Relaxed structures: Sc4IrZn3

In Sc4IrZn3, one Sc atom in 16 was replaced by Ta or W. All runs used one cell of 32 atoms, in which the atoms and the lattice relaxed.

Ta substituting for Sc in Sc4IrZn3 (P4/mmm), 1 in 16, relaxed in r2SCAN:
32
Lattice="9.2869 0 0 0 -9.2789 0 -4.6435 -4.6394 -6.5878" pbc="T T T"
Zn -2.363 -11.599 -6.574
Zn 2.363 -11.599 -6.574
Ir 0 -9.279 -6.585
Ir 0 -4.639 -6.585
Ir 4.643 -13.767 -6.488
Ir 4.643 -9.43 -6.488
Sc 0 -11.599 -4.996
Ta 4.643 -11.599 -4.971
Sc -2.313 -9.275 -4.979
Sc 2.313 -9.275 -4.979
Sc 0 -6.959 -4.999
Sc 4.643 -6.959 -5.012
Sc -2.313 -4.644 -4.979
Sc 2.313 -4.644 -4.979
Zn 2.365 -11.599 -3.322
Zn 6.921 -11.599 -3.322
Zn 0 -9.292 -3.315
Zn 4.643 -9.304 -3.321
Zn 2.333 -6.959 -3.298
Zn 6.954 -6.959 -3.298
Zn 0 -4.626 -3.315
Zn 4.643 -4.615 -3.321
Sc 2.318 -9.28 -1.596
Sc 6.969 -9.28 -1.596
Sc 0 -6.959 -1.627
Sc 4.643 -6.959 -1.597
Sc 2.318 -4.638 -1.596
Sc 6.969 -4.638 -1.596
Sc 0 -2.32 -1.634
Sc 4.643 -2.32 -1.615
Zn 2.34 -2.32 -0.015
Zn 6.947 -2.32 -0.015

Ta substituting for Sc in Sc4IrZn3 (P4/mmm), 1 in 16, relaxed in PBEsol:
32
Lattice="9.2135 0 0 0 -9.2065 0 -4.6068 -4.6033 -6.528" pbc="T T T"
Zn -2.345 -11.508 -6.517
Zn 2.345 -11.508 -6.517
Ir 4.607 -13.672 -6.439
Ir 4.607 -9.345 -6.439
Sc 4.607 -6.905 -4.962
Sc 0 -11.508 -4.948
Ta 4.607 -11.508 -4.916
Sc -2.295 -9.204 -4.931
Sc 2.295 -9.204 -4.931
Sc 0 -6.905 -4.949
Sc -2.295 -4.605 -4.931
Sc 2.295 -4.605 -4.931
Zn 2.337 -11.508 -3.288
Zn 6.877 -11.508 -3.288
Zn 0 -9.223 -3.28
Zn 4.607 -9.225 -3.288
Zn 2.316 -6.905 -3.269
Zn 6.897 -6.905 -3.269
Zn 0 -4.587 -3.28
Zn 4.607 -4.585 -3.288
Sc 2.302 -9.209 -1.586
Sc 6.912 -9.209 -1.586
Sc 0 -6.905 -1.615
Sc 4.607 -6.905 -1.584
Sc 2.302 -4.601 -1.586
Sc 6.912 -4.601 -1.586
Sc 0 -2.302 -1.614
Sc 4.607 -2.302 -1.606
Ir 4.607 -4.603 0.001
Zn 2.319 -2.302 -0.012
Zn 6.894 -2.302 -0.012
Ir 4.607 -0.001 0.001

W substituting for Sc in Sc4IrZn3 (P4/mmm), 1 in 16, relaxed in r2SCAN:
32
Lattice="9.2547 0 0 0 -9.2739 0 -4.6273 -4.6369 -6.5761" pbc="T T T"
Ir 0 -9.265 -6.573
Ir 0 -4.646 -6.573
Zn -2.397 -11.592 -6.543
Zn 2.397 -11.592 -6.543
Ir 4.627 -13.71 -6.449
Ir 4.627 -9.475 -6.449
Sc 0 -11.592 -4.999
Sc -2.314 -9.272 -4.962
Sc 2.314 -9.272 -4.962
Sc 0 -6.955 -4.986
Sc 4.627 -6.955 -5.039
Sc -2.314 -4.638 -4.962
Sc 2.314 -4.638 -4.962
W 4.627 -11.592 -4.918
Zn 2.366 -11.592 -3.333
Zn 6.889 -11.592 -3.333
Zn 0 -9.299 -3.332
Zn 4.627 -9.283 -3.313
Zn 2.351 -6.955 -3.297
Zn 6.904 -6.955 -3.297
Zn 0 -4.612 -3.332
Zn 4.627 -4.627 -3.313
Sc 0 -2.318 -1.655
Sc 2.292 -9.274 -1.584
Sc 6.962 -9.274 -1.584
Sc 0 -6.955 -1.641
Sc 4.627 -6.955 -1.581
Sc 2.292 -4.637 -1.584
Sc 6.962 -4.637 -1.584
Sc 4.627 -2.318 -1.645
Zn 2.359 -2.318 -0.021
Zn 6.896 -2.318 -0.021

W substituting for Sc in Sc4IrZn3 (P4/mmm), 1 in 16, relaxed in PBEsol:
32
Lattice="9.1792 0 0 0 -9.1959 0 -4.5896 -4.5979 -6.5187" pbc="T T T"
Zn -2.382 -11.495 -6.488
Zn 2.382 -11.495 -6.488
Ir 0 -9.185 -6.518
Ir 0 -4.609 -6.518
Ir 4.59 -13.616 -6.413
Ir 4.59 -9.373 -6.413
Sc 0 -11.495 -4.953
Sc 4.59 -6.897 -4.984
W 4.59 -11.495 -4.865
Sc -2.297 -9.2 -4.917
Sc 2.297 -9.2 -4.917
Sc 0 -6.897 -4.937
Sc -2.297 -4.594 -4.917
Sc 2.297 -4.594 -4.917
Zn 2.335 -11.495 -3.298
Zn 6.844 -11.495 -3.298
Zn 0 -9.223 -3.295
Zn 4.59 -9.202 -3.284
Zn 2.331 -6.897 -3.271
Zn 6.848 -6.897 -3.271
Zn 0 -4.571 -3.295
Zn 4.59 -4.592 -3.284
Sc 2.278 -9.196 -1.576
Sc 6.901 -9.196 -1.576
Sc 0 -6.897 -1.63
Sc 4.59 -6.897 -1.569
Sc 2.278 -4.598 -1.576
Sc 6.901 -4.598 -1.576
Sc 0 -2.299 -1.63
Sc 4.59 -2.299 -1.634
Zn 2.333 -2.299 -0.016
Zn 6.846 -2.299 -0.016
